Relaxed structures: Li2HgSiSSe3

The Li and Hg atoms of Li2HgSiSSe3 were arranged in different patterns on the sites that they share. All patterns used one cell of 16 atoms with 6 of these sites, and the atoms and the lattice relaxed.

Li2HgSiSSe3 (Cm), Cm order with 67% unlike pairs, relaxed in HSE06 (VASP):
{"group": "Cm", "cell": {"a": 8.013, "b": 8.087, "c": 6.938, "beta": 124.69}, "sites": [["Hg", "2a", 0.0016, 0.5, 0.4911], ["Li", "4b", 0.4957, 0.2629, 0.9971], ["S", "2a", 0.0989, 0, 0.2541], ["Se", "2a", 0.1533, 0.5, 0.2304], ["Se", "4b", 0.1163, 0.2176, 0.7319], ["Si", "2a", 0.4989, 0.5, 0.4789]]}

Li2HgSiSSe3 (Cm), Cm order with 67% unlike pairs, relaxed in PBEsol (GPAW):
{"group": "Cm", "cell": {"a": 7.964, "b": 8.064, "c": 6.914, "beta": 124.51}, "sites": [["Hg", "2a", 0.002, 0.5, 0.4883], ["Li", "4b", 0.4949, 0.2646, 0.9988], ["S", "2a", 0.1025, 0, 0.2542], ["Se", "2a", 0.1512, 0.5, 0.2254], ["Se", "4b", 0.1157, 0.2194, 0.7335], ["Si", "2a", 0.4997, 0.5, 0.48]]}

Li2HgSiSSe3 (Cm), Cm order with 67% unlike pairs, relaxed in r2SCAN (VASP):
{"group": "Cm", "cell": {"a": 8.036, "b": 8.108, "c": 6.917, "beta": 124.95}, "sites": [["Hg", "2a", 0.0035, 0.5, 0.492], ["Li", "4b", 0.4954, 0.2629, 0.9977], ["S", "2a", 0.0982, 0, 0.2522], ["Se", "2a", 0.1525, 0.5, 0.2273], ["Se", "4b", 0.1163, 0.2173, 0.7336], ["Si", "2a", 0.4989, 0.5, 0.4781]]}

Li2HgSiSSe3 (P1), P1 order with 67% unlike pairs, relaxed in HSE06 (VASP):
16
Lattice="-0.0824 -4.1115 -5.4993 -0.05 4.1451 -5.5229 8.2497 0.032 -0.004" pbc="T T T"
Se 4.256 -0.037 -9.587
S 7.922 0.121 -9.56
Li 1.889 0.066 -8.385
Si 6.169 0.068 -8.358
Se 1.895 -2.191 -7.075
Se 6.251 -1.81 -7.071
Se 6.036 1.953 -7.088
Se 2.142 2.302 -7.081
Hg 4.073 -2.013 -5.582
Hg -0.036 2.099 -5.592
Li -0.053 -2.145 -5.48
Li 4.088 1.999 -5.494
Se 0.197 -0.07 -4.074
S 3.863 0.089 -4.047
Li 6.08 0.065 -2.876
Si 2.11 0.035 -2.845

Li2HgSiSSe3 (P1), P1 order with 67% unlike pairs, relaxed in PBEsol (GPAW):
16
Lattice="-0.0886 -4.1002 -5.4557 -0.0426 4.1493 -5.4909 8.2416 0.0456 -0.0048" pbc="T T T"
Se 4.241 -0.016 -9.531
S 7.928 0.139 -9.498
Li 1.893 0.084 -8.343
Si 6.16 0.092 -8.296
Se 1.885 -2.152 -7.018
Se 6.246 -1.799 -7.012
Se 6.029 1.996 -7.038
Se 2.148 2.303 -7.027
Hg -0.034 2.109 -5.557
Hg 4.064 -1.993 -5.542
Li -0.055 -2.149 -5.43
Li 4.088 1.999 -5.45
Se 0.185 -0.064 -4.055
S 3.873 0.092 -4.022
Li 6.079 0.082 -2.872
Si 2.105 0.045 -2.82

Li2HgSiSSe3 (P1), P1 order with 67% unlike pairs, relaxed in r2SCAN (VASP):
16
Lattice="-0.0787 -4.1057 -5.4967 -0.0432 4.1505 -5.5288 8.2497 0.0351 -0.0119" pbc="T T T"
Se 4.261 -0.034 -9.599
S 7.936 0.135 -9.561
Li 1.907 0.085 -8.39
Si 6.177 0.083 -8.368
Se 1.885 -2.17 -7.081
Se 6.265 -1.795 -7.074
Se 6.028 1.976 -7.103
Se 2.158 2.315 -7.084
Hg 4.073 -2.011 -5.598
Hg -0.034 2.099 -5.608
Li -0.049 -2.16 -5.469
Li 4.093 1.986 -5.491
Se 0.198 -0.074 -4.08
S 3.872 0.095 -4.043
Li 6.093 0.08 -2.883
Si 2.113 0.044 -2.849

Li2HgSiSSe3 (P1), P1 order with 50% unlike pairs, relaxed in PBEsol (GPAW):
16
Lattice="-0.0669 -4.0609 -5.5842 -0.0502 4.0851 -5.6016 8.081 0.0165 -0.0131" pbc="T T T"
Se 4.31 0.069 -9.966
S 7.82 0.084 -9.744
Hg 2.1 -0.046 -8.483
Si 6.063 0.014 -8.461
Se 5.891 1.959 -7.258
Se 5.991 -1.783 -7.134
Se 2.082 2.288 -7.103
Se 1.954 -2.265 -7.044
Li 7.963 -2.102 -5.664
Li 4.008 -1.837 -5.624
Hg 7.941 1.992 -5.642
Li 4.05 1.923 -5.534
S 3.765 0.023 -4.161
Se 0.112 -0.134 -4.105
Si 2.066 0.042 -2.931
Li 5.879 0.143 -2.916

Li2HgSiSSe3 (P1), P1 order with 50% unlike pairs, relaxed in r2SCAN (VASP):
16
Lattice="-0.0691 -4.0783 -5.5919 -0.047 4.1034 -5.6099 8.1276 0.0219 -0.0142" pbc="T T T"
Se 4.341 0.077 -9.973
S 7.842 0.086 -9.749
Hg 2.131 -0.067 -8.478
Si 6.097 0.017 -8.481
Se 5.919 1.96 -7.282
Se 6.021 -1.771 -7.151
Se 2.101 2.311 -7.126
Se 1.956 -2.296 -7.046
Li 7.994 -2.119 -5.654
Hg 7.98 1.987 -5.673
Li 4.032 -1.832 -5.622
Li 4.075 1.957 -5.547
S 3.779 0.05 -4.167
Se 0.14 -0.134 -4.109
Si 2.09 0.043 -2.938
Li 5.928 0.155 -2.929

Li2HgSiSSe3 (Cm), Cm order with 50% unlike pairs, relaxed in HSE06 (VASP):
{"group": "Cm", "cell": {"a": 10.936, "b": 8.31, "c": 8.269, "beta": 90.64}, "sites": [["Hg", "4b", 0.0123, 0.2479, 0.002], ["Li", "2a", 0.2559, 0, 0.718], ["Li", "2a", 0.2647, 0.5, 0.2648], ["Li", "4b", 0.4912, 0.2384, 0.5026], ["S", "2a", 0.3611, 0.5, 0.9837], ["S", "2a", 0.3734, 0, 0.4644], ["Se", "2a", 0.3574, 0, 0.0186], ["Se", "2a", 0.3838, 0.5, 0.5429], ["Se", "4b", 0.1411, 0.228, 0.2703], ["Se", "4b", 0.142, 0.2745, 0.7393], ["Si", "2a", 0.2569, 0, 0.2623], ["Si", "2a", 0.2611, 0.5, 0.7578]]}

Li2HgSiSSe3 (Cm), Cm order with 50% unlike pairs, relaxed in PBEsol (GPAW):
{"group": "Cm", "cell": {"a": 10.827, "b": 8.321, "c": 8.254, "beta": 90.63}, "sites": [["Hg", "4b", 0.0104, 0.2478, 0.0023], ["Li", "2a", 0.2559, 0, 0.7153], ["Li", "2a", 0.2668, 0.5, 0.2667], ["Li", "4b", 0.491, 0.2378, 0.5031], ["S", "2a", 0.3619, 0.5, 0.9877], ["S", "2a", 0.3751, 0, 0.4631], ["Se", "2a", 0.3562, 0, 0.0136], ["Se", "2a", 0.3873, 0.5, 0.5444], ["Se", "4b", 0.1405, 0.23, 0.2705], ["Se", "4b", 0.1417, 0.2732, 0.7395], ["Si", "2a", 0.256, 0, 0.2601], ["Si", "2a", 0.2612, 0.5, 0.7591]]}

Li2HgSiSSe3 (Cm), Cm order with 50% unlike pairs, relaxed in r2SCAN (VASP):
{"group": "Cm", "cell": {"a": 10.95, "b": 8.299, "c": 8.277, "beta": 90.6}, "sites": [["Hg", "4b", 0.0127, 0.2483, 0.0022], ["Li", "2a", 0.2563, 0, 0.7179], ["Li", "2a", 0.2656, 0.5, 0.2636], ["Li", "4b", 0.4916, 0.2377, 0.5035], ["S", "2a", 0.3599, 0.5, 0.9842], ["S", "2a", 0.3735, 0, 0.464], ["Se", "2a", 0.3558, 0, 0.0175], ["Se", "2a", 0.3842, 0.5, 0.5426], ["Se", "4b", 0.1408, 0.229, 0.2714], ["Se", "4b", 0.1421, 0.2739, 0.7385], ["Si", "2a", 0.2565, 0, 0.2625], ["Si", "2a", 0.2614, 0.5, 0.7574]]}
